Relaxed structures: CsAg3Se2

One point defect at a time was put into CsAg3Se2: Se vacancy (site 2 of 2); Ag vacancy (next to 7 Ag and 3 Se). The perfect cell has 36 atoms. Its lattice was held, and the atoms relaxed.

CsAg3Se2 (C2/m), relaxed in r2SCAN:
{"group": "C2/m", "cell": {"a": 16.739, "b": 4.428, "c": 9.256, "beta": 112.27}, "sites": [["Ag", "4i", 0.0583, 0, 0.4065], ["Ag", "4i", 0.0884, 0.5, 0.6346], ["Ag", "4i", 0.1891, 0.5, 0.4404], ["Cs", "4i", 0.1364, 0, 0.0462], ["Se", "4i", 0.023, 0.5, 0.2298], ["Se", "4i", 0.1946, 0, 0.6861]]}

A neutral Se vacancy (site 2 of 2) in CsAg3Se2 (C2/m), 36-atom cell, relaxed in r2SCAN:
35
Lattice="-3.5019 0 8.5677 -8.3697 -6.6418 0.0053 8.3697 -6.6418 -0.0053" pbc="T T T"
Cs 2.135 -8.856 0.32
Cs -6.364 -6.654 0.359
Cs 2.005 -4.416 0.354
Se -0.615 -2.214 1.688
Se -0.349 -11.115 2.201
Se -0.349 -6.597 2.201
Se -4.488 -8.856 2.539
Se 3.936 -6.53 2.599
Se -4.433 -4.54 2.604
Ag -2.844 -10.948 3.006
Ag -2.844 -6.764 3.006
Ag -2.886 -2.214 3.178
Ag -8.703 -6.929 3.412
Ag -0.333 -4.141 3.407
Ag -0.644 -8.856 3.527
Ag 1.853 -10.471 3.989
Ag 1.853 -7.241 3.989
Ag -6.579 -8.856 4.151
Ag -5.218 -6.347 4.691
Ag 3.151 -4.723 4.686
Ag -3.332 -8.856 4.996
Ag 5.465 -6.652 4.988
Ag -2.905 -4.417 4.993
Ag -0.706 -11.243 5.184
Ag -0.706 -6.469 5.184
Ag -4.514 -2.214 5.455
Ag -1.226 -2.214 5.489
Se -7.586 -6.816 5.864
Se 0.784 -4.254 5.859
Se 1.188 -8.856 5.99
Se -3.045 -11.076 6.456
Se -3.045 -6.635 6.456
Cs -5.528 -8.856 8.215
Cs 2.652 -6.416 8.257
Cs -5.717 -4.654 8.262

A neutral Se vacancy (site 2 of 2) in CsAg3Se2 (C2/m), 36-atom cell, relaxed in PBEsol:
35
Lattice="-3.4413 0 8.4102 -8.2031 -6.518 0.0141 8.2031 -6.518 -0.0141" pbc="T T T"
Cs 2.102 -8.691 0.332
Cs -6.157 -6.534 0.414
Cs 2.046 -4.329 0.4
Se -0.451 -2.173 1.814
Se -0.362 -10.859 1.934
Se -0.362 -6.523 1.934
Se -4.317 -8.691 2.58
Se 3.908 -6.438 2.569
Se -4.296 -4.426 2.584
Ag -2.7 -10.834 3.052
Ag -2.7 -6.547 3.052
Ag -2.731 -2.173 3.151
Ag -0.633 -8.691 3.423
Ag -8.581 -6.55 3.374
Ag -0.378 -4.313 3.36
Ag -6.629 -8.691 3.799
Ag 1.652 -6.867 3.762
Ag -6.551 -3.996 3.776
Ag -5.095 -6.344 4.609
Ag 3.108 -4.519 4.595
Ag -3.174 -8.691 4.976
Ag 5.361 -6.605 5.012
Ag -2.842 -4.258 5.026
Ag -4.692 -2.173 5.043
Ag -0.707 -10.932 5.293
Ag -0.707 -6.449 5.293
Ag -0.995 -2.173 5.36
Se 0.991 -8.691 5.759
Se -7.43 -6.627 5.788
Se 0.773 -4.237 5.774
Se -3.043 -10.906 6.428
Se -3.043 -6.476 6.428
Cs -5.509 -8.691 8.019
Cs 2.622 -6.436 8.066
Cs -5.581 -4.428 8.08

A neutral Ag vacancy (next to 7 Ag and 3 Se) in CsAg3Se2 (C2/m), 36-atom cell, relaxed in r2SCAN:
35
Lattice="-3.5019 0 8.5677 -8.3697 -6.6418 0.0053 8.3697 -6.6418 -0.0053" pbc="T T T"
Cs 2.056 -8.856 0.313
Cs -6.273 -6.572 0.435
Cs 2.097 -4.498 0.43
Se -0.457 -11.073 2.057
Se -0.457 -6.639 2.057
Se -0.414 -2.214 2.069
Se -4.366 -8.856 2.595
Se 3.958 -6.662 2.745
Se -4.411 -4.408 2.75
Ag -2.823 -11.035 3.094
Ag -2.823 -6.677 3.094
Ag -2.803 -2.214 3.111
Ag -8.694 -6.619 3.502
Ag -0.324 -4.451 3.497
Ag 1.521 -10.574 3.719
Ag 1.521 -7.138 3.719
Ag -6.613 -8.856 3.923
Ag -5.209 -6.324 4.692
Ag 3.161 -4.745 4.687
Ag -3.276 -8.856 5.034
Ag 3.367 -8.856 5.007
Ag 5.467 -6.67 5.079
Ag -2.902 -4.4 5.085
Ag -0.756 -11.023 5.333
Ag -0.756 -6.688 5.333
Ag -0.642 -2.214 5.45
Se 0.854 -8.856 5.828
Se -7.497 -6.639 5.915
Se 0.873 -4.431 5.91
Se -3.096 -11.056 6.503
Se -3.096 -6.655 6.503
Se -2.972 -2.214 6.656
Cs -5.592 -8.856 8.195
Cs 2.773 -6.637 8.218
Cs -5.597 -4.433 8.223

A neutral Ag vacancy (next to 7 Ag and 3 Se) in CsAg3Se2 (C2/m), 36-atom cell, relaxed in PBEsol:
35
Lattice="-3.4413 0 8.4102 -8.2031 -6.518 0.0141 8.2031 -6.518 -0.0141" pbc="T T T"
Cs 2.038 -8.691 0.33
Cs 2.076 -4.425 0.44
Cs -6.127 -6.438 0.454
Se -0.44 -10.844 1.963
Se -0.44 -6.538 1.963
Se -0.38 -2.173 1.952
Se -4.26 -8.691 2.55
Se 3.896 -6.545 2.696
Se -4.308 -4.318 2.71
Ag -2.751 -10.85 3.039
Ag -2.751 -6.531 3.039
Ag -2.695 -2.173 3.074
Ag -8.567 -6.492 3.409
Ag -0.364 -4.371 3.395
Ag 1.486 -10.443 3.658
Ag 1.486 -6.939 3.658
Ag -6.512 -8.691 3.807
Ag -5.09 -6.255 4.626
Ag 3.113 -4.609 4.612
Ag 3.307 -8.691 4.882
Ag -3.183 -8.691 4.954
Ag 5.362 -6.542 5.017
Ag -2.841 -4.321 5.031
Ag -0.775 -10.813 5.245
Ag -0.775 -6.568 5.245
Ag -0.663 -2.173 5.342
Se 0.819 -8.691 5.706
Se -7.374 -6.505 5.797
Se 0.829 -4.358 5.783
Se -3.057 -10.842 6.446
Se -3.057 -6.539 6.446
Se -2.935 -2.173 6.596
Cs -5.525 -8.691 8.016
Cs 2.69 -6.515 8.04
Cs -5.513 -4.348 8.054
